Relaxed structures: Al2BAs3

Films of Al2BAs3 with (010) faces were cut to different thicknesses. Each has the bulk's composition, and bare surfaces. Indices refer to the conventional cell of the ordered crystal (Imm2). The in-plane lattice was held at the bulk's, and all atoms relaxed.

Al2BAs3 (Imm2), relaxed in optPBE-vdW (VASP):
{"group": "Imm2", "cell": {"a": 3.82, "b": 11.557, "c": 5.525}, "sites": [["Al", "4d", 0, 0.3371, 0.0004], ["As", "2b", 0, 0.5, 0.2951], ["As", "4d", 0, 0.1506, 0.2238], ["B", "2a", 0, 0, 0.0067]]}

The (010) surface of Al2BAs3 (Imm2), 5.7 Å film, relaxed in HSE06 (VASP):
6
Lattice="3.7565 0 0 0 5.4592 0 0 0 16.7177" pbc="T T F"
As 1.878 3.902 6.411
Al 0 5.313 6.826
As 0 1.79 8.359
B 1.878 2.982 8.359
Al 0 5.313 9.892
As 1.878 3.902 10.306

The (010) surface of Al2BAs3 (Imm2), 5.7 Å film, relaxed in PBEsol (VASP):
6
Lattice="3.7566 0 0 0 5.468 0 0 0 16.7177" pbc="T T F"
As 1.878 3.883 6.398
Al 0 5.317 6.854
As 0 1.813 8.359
B 1.878 3.025 8.359
Al 0 5.317 9.864
As 1.878 3.883 10.32

The (010) surface of Al2BAs3 (Imm2), 5.7 Å film, relaxed in r2SCAN (VASP):
6
Lattice="3.7708 0 0 0 5.463 0 0 0 16.7177" pbc="T T F"
As 1.885 3.91 6.404
Al 0 5.315 6.815
As 0 1.779 8.359
B 1.885 2.987 8.359
Al 0 5.315 9.903
As 1.885 3.91 10.314

The (010) surface of Al2BAs3 (Imm2), 5.7 Å film, relaxed in optPBE-vdW (VASP):
6
Lattice="3.8198 0 0 0 5.5249 0 0 0 16.7177" pbc="T T F"
As 1.91 3.942 6.372
Al 0 5.378 6.788
As 0 1.807 8.359
B 1.91 3.035 8.359
Al 0 5.378 9.93
As 1.91 3.942 10.345

The (010) surface of Al2BAs3 (Imm2), 11.4 Å film, relaxed in PBEsol (VASP):
12
Lattice="3.7566 0 0 0 5.468 0 0 0 22.4274" pbc="T T F"
As 1.878 3.837 6.403
Al 0 5.197 6.974
B 1.878 2.867 8.287
As 0 1.725 8.358
As 1.878 4.036 10.031
Al 0 0.109 10.25
Al 1.878 2.843 12.177
As 0 1.302 12.397
B 0 0.133 14.14
As 1.878 4.459 14.069
Al 1.878 2.463 15.454
As 0 1.103 16.024

The (010) surface of Al2BAs3 (Imm2), 11.4 Å film, relaxed in optPBE-vdW (VASP):
12
Lattice="3.8198 0 0 0 5.5249 0 0 0 22.4274" pbc="T T F"
As 1.91 3.885 6.343
Al 0 5.272 6.857
As 0 1.724 8.318
B 1.91 2.901 8.26
As 1.91 4.08 10.035
Al 0 0.094 10.232
Al 1.91 2.856 12.195
As 0 1.317 12.392
As 1.91 4.487 14.109
B 0 0.139 14.167
Al 1.91 2.51 15.571
As 0 1.122 16.084

The (010) surface of Al2BAs3 (Imm2), 17.1 Å film, relaxed in HSE06 (VASP):
18
Lattice="3.7565 0 0 0 5.4592 0 0 0 28.1371" pbc="T T F"
As 1.878 3.818 6.421
Al 0 5.177 6.944
B 1.878 2.832 8.303
As 0 1.683 8.358
As 1.878 3.993 10.053
Al 0 0.065 10.239
Al 1.878 2.797 12.199
As 0 1.278 12.363
B 0 0.084 14.069
As 1.878 4.401 14.069
As 0 1.278 15.774
Al 1.878 2.797 15.938
Al 0 0.065 17.898
As 1.878 3.993 18.084
As 0 1.683 19.779
B 1.878 2.832 19.835
Al 0 5.177 21.193
As 1.878 3.818 21.716

The (010) surface of Al2BAs3 (Imm2), 17.1 Å film, relaxed in PBEsol (VASP):
18
Lattice="3.7566 0 0 0 5.468 0 0 0 28.1371" pbc="T T F"
As 1.878 3.808 6.405
Al 0 5.171 6.966
B 1.878 2.84 8.292
As 0 1.697 8.353
As 1.878 3.998 10.043
Al 0 0.071 10.234
Al 1.878 2.808 12.197
As 0 1.28 12.366
B 0 0.083 14.069
As 1.878 4.416 14.069
As 0 1.28 15.771
Al 1.878 2.808 15.94
Al 0 0.071 17.903
As 1.878 3.998 18.094
As 0 1.697 19.784
B 1.878 2.84 19.845
Al 0 5.171 21.171
As 1.878 3.808 21.732

The (010) surface of Al2BAs3 (Imm2), 17.1 Å film, relaxed in r2SCAN (VASP):
18
Lattice="3.7708 0 0 0 5.463 0 0 0 28.1371" pbc="T T F"
As 1.885 3.827 6.407
Al 0 5.184 6.913
As 0 1.675 8.345
B 1.885 2.838 8.295
As 1.885 3.998 10.057
Al 0 0.06 10.233
Al 1.885 2.795 12.198
As 0 1.282 12.354
B 0 0.086 14.069
As 1.885 4.395 14.069
As 0 1.282 15.783
Al 1.885 2.795 15.939
Al 0 0.06 17.904
As 1.885 3.998 18.08
As 0 1.675 19.792
B 1.885 2.838 19.842
Al 0 5.184 21.224
As 1.885 3.827 21.73

The (010) surface of Al2BAs3 (Imm2), 17.1 Å film, relaxed in optPBE-vdW (VASP):
18
Lattice="3.8198 0 0 0 5.5249 0 0 0 28.1371" pbc="T T F"
As 1.91 3.857 6.309
Al 0 5.246 6.818
B 1.91 2.876 8.229
As 0 1.698 8.281
As 1.91 4.046 10.01
Al 0 0.06 10.186
Al 1.91 2.826 12.177
As 0 1.297 12.335
B 0 0.089 14.069
As 1.91 4.446 14.069
As 0 1.297 15.802
Al 1.91 2.826 15.961
Al 0 0.06 17.951
As 1.91 4.046 18.127
As 0 1.698 19.856
B 1.91 2.876 19.908
Al 0 5.246 21.319
As 1.91 3.857 21.828

The (010) surface of Al2BAs3 (Imm2), 22.8 Å film, relaxed in HSE06 (VASP):
24
Lattice="3.7565 0 0 0 5.4592 0 0 0 33.8468" pbc="T T F"
As 1.878 3.804 6.424
Al 0 5.163 6.947
B 1.878 2.818 8.306
As 0 1.669 8.362
As 1.878 3.98 10.056
Al 0 0.052 10.244
Al 1.878 2.784 12.201
As 0 1.265 12.369
B 0 0.071 14.076
As 1.878 4.388 14.069
As 0 1.257 15.787
Al 1.878 2.776 15.927
Al 0 0.046 17.92
As 1.878 3.987 18.06
As 0 1.658 19.778
B 1.878 2.8 19.771
As 1.878 3.994 21.478
Al 0 0.054 21.646
Al 1.878 2.781 23.602
As 0 1.25 23.79
B 0 0.089 25.541
As 1.878 4.399 25.485
Al 1.878 2.433 26.9
As 0 1.075 27.423

The (010) surface of Al2BAs3 (Imm2), 22.8 Å film, relaxed in PBEsol (VASP):
24
Lattice="3.7566 0 0 0 5.468 0 0 0 33.8468" pbc="T T F"
As 1.878 3.794 6.404
Al 0 5.157 6.966
B 1.878 2.826 8.292
As 0 1.683 8.354
As 1.878 3.985 10.042
Al 0 0.058 10.236
Al 1.878 2.793 12.195
As 0 1.266 12.368
B 0 0.07 14.072
As 1.878 4.402 14.065
As 0 1.257 15.782
Al 1.878 2.784 15.924
Al 0 0.05 17.923
As 1.878 3.991 18.064
As 0 1.668 19.782
B 1.878 2.804 19.774
As 1.878 4 21.478
Al 0 0.059 21.652
Al 1.878 2.792 23.611
As 0 1.251 23.805
As 1.878 4.417 25.493
B 0 0.092 25.555
Al 1.878 2.423 26.88
As 0 1.06 27.443

The (010) surface of Al2BAs3 (Imm2), 22.8 Å film, relaxed in r2SCAN (VASP):
24
Lattice="3.7708 0 0 0 5.463 0 0 0 33.8468" pbc="T T F"
As 1.885 3.814 6.404
Al 0 5.171 6.911
As 0 1.662 8.343
B 1.885 2.825 8.292
As 1.885 3.985 10.054
Al 0 0.047 10.231
Al 1.885 2.782 12.194
As 0 1.268 12.354
B 0 0.073 14.069
As 1.885 4.382 14.065
As 0 1.262 15.789
Al 1.885 2.775 15.927
Al 0 0.043 17.92
As 1.885 3.993 18.057
As 0 1.65 19.782
B 1.885 2.805 19.777
As 1.885 4 21.493
Al 0 0.05 21.652
Al 1.885 2.779 23.615
As 0 1.254 23.793
As 1.885 4.393 25.504
B 0 0.094 25.555
Al 1.885 2.44 26.935
As 0 1.082 27.442

The (010) surface of Al2BAs3 (Imm2), 22.8 Å film, relaxed in optPBE-vdW (VASP):
24
Lattice="3.8198 0 0 0 5.5249 0 0 0 33.8468" pbc="T T F"
As 1.91 3.844 6.274
Al 0 5.233 6.783
As 0 1.684 8.246
B 1.91 2.863 8.194
As 1.91 4.032 9.975
Al 0 0.047 10.152
Al 1.91 2.812 12.141
As 0 1.283 12.302
B 0 0.076 14.037
As 1.91 4.433 14.032
As 0 1.276 15.776
Al 1.91 2.805 15.914
Al 0 0.042 17.933
As 1.91 4.039 18.07
As 0 1.671 19.815
B 1.91 2.838 19.81
As 1.91 4.046 21.545
Al 0 0.049 21.706
Al 1.91 2.809 23.695
As 0 1.27 23.872
As 1.91 4.447 25.6
B 0 0.1 25.652
Al 1.91 2.47 27.064
As 0 1.081 27.572
